Relaxed structures: GaAlO3

The outermost plane of Al on both faces of a (100) film of GaAlO3 was replaced by Sc or In. The film has 20 atoms in its cell. They relaxed, at the in-plane lattice that an earlier step gave it.

A (100) film of GaAlO3, about 12 Å thick (on the ordered crystal's own axes), relaxed in PBEsol (VASP):
20
Lattice="5.7281 0 0 0 2.963 0 0 0 22.9057" pbc="T T F"
O 1.621 1.482 6.531
O 4.029 1.482 6.548
Al 2.822 0 6.808
Ga 5.693 1.482 7.394
O 5.702 0 8.509
O 2.801 0 8.619
Ga 2.84 1.482 9.689
Al 5.633 0 10.377
O 4.465 1.482 10.515
O 1.207 1.482 10.576
O 0.104 0 12.33
O 2.574 0 12.391
Al 1.406 1.482 12.529
Ga 4.199 0 13.217
O 4.238 1.482 14.287
O 1.337 1.482 14.397
Ga 1.346 0 15.511
Al 4.217 1.482 16.097
O 3.01 0 16.358
O 5.418 0 16.374

A (100) film of GaAlO3, about 12 Å thick (on the ordered crystal's own axes), with Sc for the outermost Al, relaxed in PBEsol (VASP):
20
Lattice="5.7281 0 0 0 2.963 0 0 0 22.844" pbc="T T F"
O 1.468 1.482 6.313
O 4.189 1.482 6.331
Sc 2.826 0 6.565
Ga 5.698 1.482 7.355
O 5.706 0 8.478
O 2.804 0 8.579
Ga 2.84 1.482 9.659
Al 5.634 0 10.345
O 1.207 1.482 10.545
O 4.467 1.482 10.482
O 0.104 0 12.299
O 2.572 0 12.362
Al 1.404 1.482 12.499
Ga 4.199 0 13.185
O 4.235 1.482 14.265
O 1.332 1.482 14.366
Ga 1.341 0 15.489
Sc 4.213 1.482 16.279
O 2.85 0 16.513
O 5.571 0 16.531

A (100) film of GaAlO3, about 12 Å thick (on the ordered crystal's own axes), with In for the outermost Al, relaxed in PBEsol (VASP):
20
Lattice="5.7281 0 0 0 2.963 0 0 0 22.844" pbc="T T F"
O 1.401 1.482 6.189
O 4.26 1.482 6.204
In 2.83 0 6.475
Ga 5.7 1.482 7.343
O 5.703 0 8.454
O 2.801 0 8.595
Ga 2.843 1.482 9.66
Al 5.639 0 10.345
O 1.203 1.482 10.542
O 4.475 1.482 10.479
O 0.107 0 12.302
O 2.564 0 12.365
Al 1.4 1.482 12.499
Ga 4.196 0 13.184
O 4.238 1.482 14.249
O 1.335 1.482 14.39
Ga 1.338 0 15.501
In 4.209 1.482 16.369
O 2.778 0 16.64
O 5.638 0 16.655
